Relaxed structures from a DFT study of Ir on Si's site in Si3N4 (P63/m)

They can include metastable forms and reference structures, such as a clean host or a free molecule. Learned potentials proposed many of the starting structures, and made any amorphous part.

A periodic cell (IrN48Si35, charge -2, net moment 3 μB), relaxed in HSE06:
84
Lattice="3.8028 -6.5866 5.8122 -7.6055 0 5.8122 -3.8028 -6.5866 -5.8122" pbc="T T T"
N -2.797 -8.745 -2.172
N -2.371 -4.562 -2.177
Si -4.005 -3.966 -2.151
N -6.308 -6.443 -2.141
N -1.129 -11.149 -1.001
Si -3.591 -9.279 -0.722
N -5.182 -8.567 -0.723
N -8.994 -6.806 -0.747
N -1.482 -6.746 -0.741
Si -6.204 -5.444 -0.731
Si -1.576 -5.029 -0.731
N -4.772 -4.472 -0.666
N -1.379 -1.958 -0.741
Ir -0.37 -10.378 0.723
N -7.603 -8.771 0.71
N -2.813 -8.719 0.726
N 0.042 -8.443 0.747
Si -6.012 -8.106 0.733
Si -8.98 -7.713 0.729
Si -1.415 -7.658 0.734
N -6.195 -6.386 0.74
N -2.384 -4.571 0.742
Si -3.991 -3.93 0.746
N -3.805 -2.213 0.729
Si -2.22 -1.52 0.718
N -3.833 -10.983 2.146
Si -2.472 -12.057 2.206
Si -5.409 -11.656 2.171
Si -3.594 -9.275 2.177
N -5.184 -8.558 2.188
N -8.984 -6.801 2.205
N -1.506 -6.749 2.21
Si -6.208 -5.441 2.191
Si 1.417 -5.405 2.185
Si -9.169 -5.062 2.166
Si -1.573 -5.036 2.198
N -7.558 -4.391 2.226
N -4.79 -4.444 2.186
N 0.021 -4.373 2.19
Si -7.386 -2.682 2.183
Si 0.217 -2.657 2.183
N -1.375 -1.965 2.178
N -1.107 -11.179 2.447
N -6.2 -11.198 3.621
Si -7.803 -10.522 3.616
N -7.608 -8.786 3.647
N -2.793 -8.759 3.626
N -0.029 -8.818 3.649
Si 1.555 -8.138 3.601
Si -8.984 -7.741 3.65
Si -1.386 -7.749 3.623
N -6.183 -6.383 3.649
N 1.28 -6.436 3.575
N -2.416 -4.585 3.643
Si -4.003 -3.912 3.62
N -6.577 -2.165 3.632
N -3.807 -2.216 3.599
Si -2.225 -1.54 3.64
Si -5.168 -1.154 3.625
Si -6.018 -8.117 3.654
N -3.756 -10.979 5.041
Si 1.328 -5.473 5.045
Si -5.365 -11.655 5.093
Si -3.582 -9.272 5.081
N -5.146 -8.536 5.089
N -1.432 -6.799 5.083
Si -6.197 -5.401 5.083
Si -1.607 -5.071 5.092
N -7.583 -4.37 5.103
N -4.811 -4.374 5.055
N -0.036 -4.4 5.095
Si -7.393 -2.65 5.083
N -6.072 -11.26 6.535
N -2.772 -8.777 6.539
Si -5.969 -8.025 6.539
Si -1.376 -7.752 6.531
N 1.344 -6.405 6.532
N -6.061 -6.293 6.53
N -2.449 -4.629 6.53
Si -4.013 -3.897 6.514
N -6.592 -2.143 6.54
N -4.799 -4.379 7.948
N -5.146 -8.536 7.988
N -1.419 -6.8 7.977

A periodic cell (IrN48Si35, charge -4, net moment 1 μB), relaxed in HSE06:
84
Lattice="3.8028 -6.5866 5.8122 -7.6055 0 5.8122 -3.8028 -6.5866 -5.8122" pbc="T T T"
N -3.481 -6.325 -5.073
N -2.762 -8.73 -2.183
N -6.245 -6.373 -2.152
Si -5.995 -8.078 -2.149
N -2.403 -4.569 -2.007
N -1.07 -10.959 -0.838
N -8.987 -6.684 -0.78
Si -3.554 -9.247 -0.719
N -5.13 -8.504 -0.713
N -1.368 -6.819 -0.682
Si -6.25 -5.397 -0.712
N -4.823 -4.391 -0.67
N -1.35 -1.952 -0.718
Si -1.564 -5.102 -0.647
N -7.569 -8.753 0.715
N -2.755 -8.751 0.733
Si -6.06 -8.087 0.737
Si -1.263 -7.851 0.737
Si -9.632 -7.253 0.743
N -6.184 -6.334 0.744
N -3.749 -2.193 0.741
Si -2.161 -1.453 0.74
N 0.116 -8.798 0.756
N -2.414 -4.639 0.791
Si -3.993 -3.908 0.751
Si -5.384 -11.646 2.123
Si -2.39 -11.972 2.195
N -3.807 -10.958 2.163
Si -3.562 -9.251 2.178
N -5.122 -8.486 2.179
N -1.373 -6.819 2.18
Si -6.254 -5.399 2.19
Si 1.431 -5.411 2.191
Si -1.566 -5.104 2.21
N -4.821 -4.387 2.201
N 0.011 -4.399 2.207
N -7.609 -4.33 2.224
Si 0.223 -2.683 2.198
Si -7.353 -2.633 2.204
N -1.363 -1.959 2.205
N -1.069 -10.98 2.319
N -8.982 -6.684 2.264
Si -9.288 -4.923 2.25
N -6.212 -11.129 3.497
Si -7.815 -10.47 3.641
Si -0.206 -10.507 3.648
N -7.568 -8.745 3.632
N -2.756 -8.736 3.638
Si -5.985 -8.081 3.629
Si 1.608 -8.089 3.64
Si -1.334 -7.752 3.631
Si -8.941 -7.71 3.628
N 1.379 -6.379 3.631
N -6.18 -6.347 3.643
N -2.427 -4.636 3.637
Si -4.003 -3.895 3.646
N -3.774 -2.189 3.624
N 0.034 -8.781 3.673
N -6.541 -2.162 3.668
Si -5.136 -1.116 3.673
Si -5.489 -11.503 5.041
N -3.812 -10.919 5.076
Si -3.56 -9.224 5.09
N -5.105 -8.463 5.079
N -1.386 -6.797 5.081
Si -6.185 -5.416 5.107
Si 1.423 -5.382 5.086
Si -1.58 -5.069 5.086
N -7.585 -4.399 5.127
N -4.803 -4.388 5.082
N -0.01 -4.372 5.076
Si -7.38 -2.684 5.107
Si -5.989 -8.107 6.549
Si -1.322 -7.732 6.546
N 1.304 -6.349 6.546
N -2.441 -4.659 6.499
Si -3.995 -3.804 6.537
Ir -7.088 -10.989 6.557
N -2.738 -8.741 6.551
N -6.132 -6.352 6.55
N -6.565 -2.257 6.558
N -5.099 -8.472 8.018
N -1.391 -6.794 7.993
N -4.806 -4.373 7.964

A periodic cell (IrN48Si35, charge -4, net moment 1 μB), relaxed in DD-RSH-CAM:
84
Lattice="3.8028 -6.5866 5.8122 -7.6055 0 5.8122 -3.8028 -6.5866 -5.8122" pbc="T T T"
N -3.342 -6.376 -5.05
N -2.779 -8.722 -2.176
Si -6.003 -8.076 -2.155
N -6.236 -6.373 -2.152
N -2.406 -4.577 -2.003
N -1.06 -10.989 -0.848
N -8.952 -6.695 -0.806
Si -3.571 -9.244 -0.714
N -5.163 -8.519 -0.708
N -1.371 -6.816 -0.672
Si -6.245 -5.391 -0.716
N -4.82 -4.388 -0.666
N -1.354 -1.945 -0.72
Si -1.566 -5.101 -0.645
N -7.634 -8.701 0.718
N -2.771 -8.743 0.734
Si -6.078 -8.073 0.738
Si -1.271 -7.845 0.745
Si -9.465 -7.346 0.745
N -6.188 -6.328 0.745
N -3.757 -2.186 0.74
Si -2.165 -1.453 0.738
N 0.108 -8.779 0.759
N -2.413 -4.634 0.792
Si -3.991 -3.904 0.752
Si -5.387 -11.635 2.118
Si -2.381 -11.97 2.198
N -3.805 -10.959 2.159
Si -3.576 -9.249 2.175
N -5.154 -8.502 2.178
N -1.381 -6.814 2.188
Si -6.252 -5.394 2.194
Si 1.425 -5.403 2.19
Si -1.568 -5.1 2.211
N -4.819 -4.385 2.199
N 0.006 -4.394 2.211
N -7.606 -4.329 2.229
Si 0.218 -2.675 2.194
Si -7.367 -2.632 2.201
N -1.369 -1.957 2.202
N -1.058 -10.996 2.33
N -8.934 -6.696 2.291
Si -9.278 -4.951 2.265
N -6.213 -11.141 3.494
Si -7.81 -10.481 3.645
N -7.574 -8.755 3.641
N -2.773 -8.728 3.634
Si -5.996 -8.08 3.637
Si 1.598 -8.087 3.637
Si -8.943 -7.716 3.65
Si -1.346 -7.75 3.633
N 1.374 -6.379 3.624
N -6.169 -6.344 3.646
N -2.429 -4.632 3.636
Si -4.003 -3.892 3.639
N -3.78 -2.187 3.615
Si -0.203 -10.51 3.651
N 0.024 -8.779 3.68
N -6.552 -2.154 3.661
Si -5.143 -1.115 3.65
Si -5.477 -11.531 5.029
N -3.807 -10.919 5.067
Si -3.573 -9.225 5.088
N -5.118 -8.469 5.084
N -1.399 -6.789 5.084
Si -6.188 -5.406 5.106
Si 1.424 -5.383 5.079
Si -1.585 -5.057 5.086
N -7.59 -4.395 5.12
N -4.806 -4.372 5.077
N -0.011 -4.371 5.079
Si -7.384 -2.678 5.106
N -2.75 -8.742 6.548
Si -1.336 -7.734 6.538
N -6.132 -6.337 6.548
N 1.335 -6.345 6.545
N -2.442 -4.604 6.496
Si -4.022 -3.786 6.536
Ir -7.054 -11.029 6.557
Si -6.002 -8.094 6.55
N -6.558 -2.283 6.555
N -5.113 -8.476 8.015
N -1.398 -6.786 7.973
N -4.809 -4.365 7.964

A periodic cell (IrN48Si35, charge -4, atomic moments summing to 0.7 μB), relaxed in r2SCAN:
84
Lattice="3.8028 -6.5866 5.8122 -7.6055 0 5.8122 -3.8028 -6.5866 -5.8122" pbc="T T T"
N -3.494 -6.356 -5.072
N -2.765 -8.73 -2.184
Si -5.995 -8.076 -2.152
N -6.245 -6.372 -2.154
N -2.405 -4.573 -2.008
N -1.084 -10.95 -0.846
N -8.981 -6.686 -0.778
Si -3.557 -9.245 -0.718
N -5.132 -8.501 -0.714
N -1.367 -6.821 -0.681
Si -6.245 -5.397 -0.713
N -4.821 -4.39 -0.667
N -1.349 -1.954 -0.716
Si -1.565 -5.106 -0.647
N -2.756 -8.753 0.732
N -7.572 -8.75 0.714
Si -6.06 -8.083 0.737
Si -1.266 -7.853 0.737
Si -9.627 -7.266 0.744
N -6.184 -6.333 0.744
N -3.751 -2.192 0.741
Si -2.163 -1.453 0.74
N 0.119 -8.793 0.756
N -2.412 -4.639 0.791
Si -3.989 -3.908 0.753
Si -5.389 -11.648 2.124
Si -2.394 -11.97 2.193
N -3.812 -10.957 2.161
Si -3.565 -9.25 2.176
N -5.124 -8.483 2.18
N -1.372 -6.822 2.18
Si -6.249 -5.398 2.19
Si 1.432 -5.411 2.191
Si -1.567 -5.107 2.21
N -4.82 -4.385 2.2
N 0.01 -4.402 2.209
N -7.602 -4.327 2.227
Si 0.222 -2.686 2.197
Si -7.352 -2.629 2.206
N -1.363 -1.96 2.203
N -1.082 -10.969 2.327
N -8.976 -6.688 2.263
Si -9.274 -4.924 2.255
N -6.214 -11.13 3.499
Si -7.816 -10.469 3.638
N -7.566 -8.745 3.632
N -2.756 -8.736 3.635
Si -5.984 -8.076 3.63
Si 1.61 -8.086 3.642
Si -1.335 -7.754 3.632
Si -8.942 -7.713 3.628
N 1.377 -6.378 3.632
N -6.18 -6.345 3.643
N -2.427 -4.637 3.635
Si -4.001 -3.895 3.645
N -3.774 -2.188 3.623
Si -0.205 -10.506 3.651
N 0.037 -8.78 3.675
N -6.541 -2.163 3.671
Si -5.136 -1.117 3.674
Si -5.475 -11.503 5.037
N -3.803 -10.916 5.073
Si -3.559 -9.22 5.089
N -5.1 -8.454 5.079
N -1.388 -6.798 5.082
Si -6.183 -5.415 5.107
Si 1.416 -5.38 5.087
Si -1.584 -5.072 5.086
N -7.586 -4.403 5.128
N -4.803 -4.385 5.08
N -0.016 -4.37 5.076
Si -7.38 -2.689 5.107
Si -1.324 -7.733 6.546
N -6.13 -6.35 6.55
N 1.299 -6.349 6.545
N -2.445 -4.66 6.499
Si -3.997 -3.803 6.535
Ir -7.089 -10.993 6.556
N -2.738 -8.742 6.552
Si -5.982 -8.105 6.551
N -6.56 -2.269 6.557
N -5.095 -8.463 8.022
N -1.392 -6.794 7.994
N -4.807 -4.372 7.962
